Relaxed structures: Ti4CN3

The amount of F in Ti4CN3 was varied, by putting it in place of one N atom (site 1 of 2) in cells of 32 and 16 atoms. In each cell the atoms and the lattice relaxed.

Ti4CN3 (Cmmm), relaxed in mBEEF (VASP):
{"group": "Cmmm", "cell": {"a": 6.006, "b": 8.501, "c": 3.001}, "sites": [["C", "2a", 0, 0, 0], ["N", "2b", 0, 0.5, 0], ["N", "4f", 0.25, 0.25, 0.5], ["Ti", "4h", 0.2471, 0, 0.5], ["Ti", "4i", 0, 0.2469, 0]]}

F substituting for N (site 1 of 2) in Ti4CN3 (Cmmm), 8.33% F, relaxed in r2SCAN (VASP):
{"group": "Immm", "cell": {"a": 6.065, "b": 8.565, "c": 12.087}, "sites": [["C", "2a", 0, 0, 0], ["C", "2c", 0, 0, 0.5], ["C", "4i", 0, 0, 0.2531], ["F", "2b", 0, 0.5, 0.5], ["N", "2d", 0, 0.5, 0], ["N", "4j", 0, 0.5, 0.2517], ["N", "16o", 0.2486, 0.2526, 0.3763], ["Ti", "4g", 0, 0.2414, 0], ["Ti", "4h", 0, 0.2298, 0.5], ["Ti", "8l", 0, 0.2544, 0.2518], ["Ti", "8m", 0.231, 0, 0.1338], ["Ti", "8m", 0.2495, 0, 0.3754]]}

F substituting for N (site 1 of 2) in Ti4CN3 (Cmmm), 8.33% F, relaxed in PBEsol (Quantum ESPRESSO):
{"group": "Immm", "cell": {"a": 6.015, "b": 8.491, "c": 11.988}, "sites": [["C", "2a", 0, 0, 0], ["C", "2c", 0, 0, 0.5], ["C", "4i", 0, 0, 0.2531], ["F", "2b", 0, 0.5, 0.5], ["N", "2d", 0, 0.5, 0], ["N", "4j", 0, 0.5, 0.2515], ["N", "16o", 0.2487, 0.2524, 0.3762], ["Ti", "4g", 0, 0.2427, 0], ["Ti", "4h", 0, 0.2308, 0.5], ["Ti", "8l", 0, 0.2542, 0.2517], ["Ti", "8m", 0.2321, 0, 0.1337], ["Ti", "8m", 0.2496, 0.5, 0.1246]]}

F substituting for N (site 1 of 2) in Ti4CN3 (Cmmm), 8.33% F, relaxed in mBEEF (VASP):
{"group": "Immm", "cell": {"a": 6.045, "b": 8.539, "c": 12.048}, "sites": [["C", "2a", 0, 0, 0], ["C", "2c", 0, 0, 0.5], ["C", "4i", 0, 0, 0.2537], ["F", "2b", 0, 0.5, 0.5], ["N", "2d", 0, 0.5, 0], ["N", "4j", 0, 0.5, 0.2517], ["N", "16o", 0.2485, 0.2527, 0.3764], ["Ti", "4g", 0, 0.241, 0], ["Ti", "4h", 0, 0.2294, 0.5], ["Ti", "8l", 0, 0.254, 0.2516], ["Ti", "8m", 0.2301, 0, 0.134], ["Ti", "8m", 0.2491, 0, 0.3755]]}

F substituting for N (site 1 of 2) in Ti4CN3 (Cmmm), 16.7% F, relaxed in r2SCAN (VASP):
{"group": "Immm", "cell": {"a": 6.074, "b": 6.083, "c": 8.606}, "sites": [["C", "2a", 0, 0, 0], ["C", "2b", 0, 0.5, 0.5], ["F", "2d", 0, 0.5, 0], ["N", "2c", 0, 0, 0.5], ["N", "8k", 0.25, 0.25, 0.25], ["Ti", "4i", 0, 0, 0.2458], ["Ti", "4j", 0, 0.5, 0.268], ["Ti", "8n", 0.2338, 0.2665, 0.5]]}

F substituting for N (site 1 of 2) in Ti4CN3 (Cmmm), 16.7% F, relaxed in PBEsol (Quantum ESPRESSO):
{"group": "Immm", "cell": {"a": 6.026, "b": 6.032, "c": 8.525}, "sites": [["C", "2a", 0, 0, 0], ["C", "2b", 0, 0.5, 0.5], ["F", "2d", 0, 0.5, 0], ["N", "2c", 0, 0, 0.5], ["N", "8k", 0.25, 0.25, 0.25], ["Ti", "4i", 0, 0, 0.2468], ["Ti", "4j", 0, 0.5, 0.2665], ["Ti", "8n", 0.2347, 0.2654, 0.5]]}

F substituting for N (site 1 of 2) in Ti4CN3 (Cmmm), 16.7% F, relaxed in mBEEF (VASP):
{"group": "Immm", "cell": {"a": 6.057, "b": 6.069, "c": 8.586}, "sites": [["C", "2a", 0, 0, 0], ["C", "2b", 0, 0.5, 0.5], ["F", "2d", 0, 0.5, 0], ["N", "2c", 0, 0, 0.5], ["N", "8k", 0.25, 0.25, 0.25], ["Ti", "4i", 0, 0, 0.2454], ["Ti", "4j", 0, 0.5, 0.2689], ["Ti", "8n", 0.2331, 0.2676, 0.5]]}
